Relaxed structures: ZrSe2

The amount of Ta in ZrSe2 was varied, by putting it in place of one Zr atom in cells of 24 and 12 atoms. In each cell the atoms and the lattice relaxed.

Ta substituting for Zr in ZrSe2 (P21/c), 12.5% Ta, spin-polarized, relaxed in r2SCAN (VASP):
24
Lattice="5.3499 0.0154 6.5924 -6.4262 6.6782 0.004 -6.4386 -6.6906 -0.0172" pbc="T T T"
Se -9.156 1.749 0.007
Se -2.765 1.797 0.052
Se -7.167 -0.914 1.136
Se -0.722 -0.913 1.187
Zr -11.217 0.393 1.302
Zr -4.778 0.391 1.348
Zr -2.189 -2.954 1.937
Zr -2.189 3.737 1.984
Se -6.241 -4.227 2.078
Se -6.25 2.413 2.102
Se -3.297 -5.14 3.323
Se -4.175 -1.518 3.296
Se -4.253 5.123 3.251
Se -3.251 1.508 3.375
Se -1.3 -2.384 4.459
Se -1.253 4.286 4.488
Zr -5.36 -3.747 4.605
Zr -5.332 2.92 4.625
Ta -2.656 -0.406 5.277
Zr 3.682 -0.397 5.269
Se -6.839 0.941 5.394
Se -0.395 0.911 5.405
Se -4.703 -1.729 6.493
Se 1.625 -1.804 6.554

Ta substituting for Zr in ZrSe2 (P21/c), 12.5% Ta, spin-polarized, relaxed in PBEsol (VASP):
24
Lattice="5.2435 0.0067 6.4911 -6.2075 6.6821 -0.0787 -6.2206 -6.6953 -0.0811" pbc="T T T"
Se -3.672 -1.889 -0.025
Se -2.595 1.867 -0.027
Se -6.989 -0.8 1.139
Zr -10.796 0.381 1.08
Zr -4.574 0.381 1.204
Se -0.75 -0.8 1.281
Se -5.936 -4.118 1.831
Se -5.943 2.528 1.838
Zr -2.11 -2.958 1.931
Zr -2.114 3.716 1.978
Se -3.075 -5.21 3.162
Se -4.079 -1.447 3.23
Se -3.04 1.428 3.214
Se -4.141 5.195 3.161
Zr -5.109 -3.756 4.383
Zr -5.088 2.928 4.393
Se -1.267 -2.498 4.489
Se -1.234 4.159 4.504
Se -6.474 0.808 5.04
Se -0.251 0.78 5.129
Ta -2.525 -0.401 5.156
Zr 3.582 -0.385 5.235
Se -4.51 -1.818 6.32
Se -3.527 1.831 6.331

Ta substituting for Zr in ZrSe2 (P21/c), 25% Ta, relaxed in r2SCAN (VASP):
12
Lattice="-6.3736 -0.0141 -0.0184 1.0597 -0.0039 -6.4937 -0.0146 -6.6907 -0.006" pbc="T T T"
Se 0.298 -0.859 -5.32
Zr -3.685 -6.317 -5.22
Se -5.091 -4.186 -4.528
Zr -1.129 -2.992 -4.525
Se -2.166 -5.221 -3.194
Se -3.12 -1.507 -3.219
Zr -4.256 -3.769 -1.982
Se -0.252 -2.438 -2
Se -5.72 -5.844 -1.268
Ta -1.567 -0.41 -1.275
Se -3.614 -1.789 -0.07
Se -2.728 -4.916 -0.014

Ta substituting for Zr in ZrSe2 (P21/c), 25% Ta, relaxed in PBEsol (VASP):
12
Lattice="-6.1085 -0.0128 -0.115 0.9166 -0.0015 -6.3048 -0.0126 -6.7306 -0.0034" pbc="T T T"
Se -2.61 -1.909 -6.37
Zr -3.551 -6.383 -5.239
Se 0.134 -0.747 -5.035
Se -4.855 -4.105 -4.626
Zr -1.148 -3.019 -4.332
Se -2.074 -5.326 -3.193
Se -3.114 -1.433 -3.127
Zr -4.119 -3.784 -2.049
Se -0.357 -2.552 -1.789
Se -5.423 -6.006 -1.473
Ta -1.597 -0.367 -1.187
Se -2.513 -4.839 -0.118
